Crystal record: CaMnSnO4 (Imma)

The starting structure is that of MgTi2O4 (Fd-3m), with Mg replaced by Ca and Ti replaced by equal parts of Mn and Sn in one ordered arrangement.

The geometry is from PBE (VASP, 520 eV cutoff) under symmetry constraints. Values from the machine-learned potential MACE-MPA-0 follow a separate relaxation.

Computing times, on virtual CPUs of a shared server
Method | k-points | One run
PBE (VASP) | 7×7×7 | 3.6 min on 16 CPUs
MACE-MPA-0 | n/a | under 1 s on 1 CPU
One run is the wall time to compute the 14-atom cell from scratch, at fixed geometry with those k-points, plus any analysis of its bands, orbitals and charges, which differs between methods.

The density of states is a broadened average over interpolated bands, and can be 20% or more from the value at the Fermi level itself. The orbitals' densities at the program's own Fermi level add up to more than the PBE density of states. Two such values in three are over 10% too low, and some by half. PBE often misses the gap of magnetic compounds like this one. The formation energy's elemental references include antiferromagnetic fcc Mn. Bulk CaMnSnO4 was computed with parallel spins. At its relaxed geometry under PBE, one antiparallel start ends within 15 meV per magnetic atom, so the true order is left open.

data_CaMnSnO4
_symmetry_space_group_name_H-M 'Imma'
_symmetry_Int_Tables_number 74
_cell_length_a 6.459
_cell_length_b 6.495
_cell_length_c 9.401
_cell_angle_alpha 90
_cell_angle_beta 90
_cell_angle_gamma 90
loop_
_atom_site_label
_atom_site_fract_x
_atom_site_fract_y
_atom_site_fract_z
O1 0.2763 0.25 0.0294
O2 0 0.0323 0.2543
Ca1 0 0.75 0.1123
Mn1 0 0 0.5
Sn1 0.25 0.25 0.25

At 0 K, MACE-MPA-0 finds no imaginary vibration at the zone centre.

Property | PBE | MACE-MPA-0
Formation energy (eV/atom) | −1.960 | n/a
Spin moment per atom (μB) | 0.71 | n/a
Volume per atom (Å³) | 14.08 | 14.32
Bulk modulus (GPa) | n/a | 121
Density of states within 0.4 eV of E_F (states/eV per atom) | 0.09 | n/a

It has no band gap in PBE, and the states at the Fermi level are mainly Mn d and O p.